Relaxed structures: ZnTe

Biaxial strain was applied to ZnTe in the (111) plane. Positive strain is tensile. The atoms and the rest of the lattice relaxed, so that the only stress is the imposed one.

ZnTe (F-43m), -0.5% biaxial strain in the (111) plane, relaxed in PBEsol (Quantum ESPRESSO):
{"group": "R3m", "cell": {"a": 4.267, "c": 10.544}, "sites": [["Te", "3a", 0, 0, 0.7495], ["Zn", "3a", 0, 0, 0.5005]]}

ZnTe (F-43m), -0.5% biaxial strain in the (111) plane, relaxed in RPBE (VASP):
{"group": "R3m", "cell": {"a": 4.41, "c": 10.885}, "sites": [["Te", "3a", 0, 0, 0.7496], ["Zn", "3a", 0, 0, 0.5004]]}

ZnTe (F-43m), +0.5% biaxial strain in the (111) plane, relaxed in PBEsol (Quantum ESPRESSO):
{"group": "R3m", "cell": {"a": 4.31, "c": 10.473}, "sites": [["Te", "3a", 0, 0, 0.2495], ["Zn", "3a", 0, 0, 0.5005]]}

ZnTe (F-43m), +0.5% biaxial strain in the (111) plane, relaxed in RPBE (VASP):
{"group": "R3m", "cell": {"a": 4.454, "c": 10.828}, "sites": [["Te", "3a", 0, 0, 0.7504], ["Zn", "3a", 0, 0, 0.4996]]}

ZnTe (F-43m), +1% biaxial strain in the (111) plane, relaxed in PBEsol (Quantum ESPRESSO):
{"group": "R3m", "cell": {"a": 4.331, "c": 10.445}, "sites": [["Te", "3a", 0, 0, 0.7509], ["Zn", "3a", 0, 0, 0.4991]]}

ZnTe (F-43m), +1% biaxial strain in the (111) plane, relaxed in RPBE (VASP):
{"group": "R3m", "cell": {"a": 4.476, "c": 10.8}, "sites": [["Te", "3a", 0, 0, 0.7507], ["Zn", "3a", 0, 0, 0.4993]]}

ZnTe (F-43m), +1% biaxial strain in the (111) plane, other dimensions held, relaxed in PBEsol (Quantum ESPRESSO):
{"group": "R3m", "cell": {"a": 4.331, "c": 10.504}, "sites": [["Te", "3a", 0, 0, 0.7506], ["Zn", "3a", 0, 0, 0.4994]]}

ZnTe (F-43m), +1% biaxial strain in the (111) plane, other dimensions held, relaxed in RPBE (VASP):
{"group": "R3m", "cell": {"a": 4.476, "c": 10.856}, "sites": [["Te", "3a", 0, 0, 0.7505], ["Zn", "3a", 0, 0, 0.4995]]}
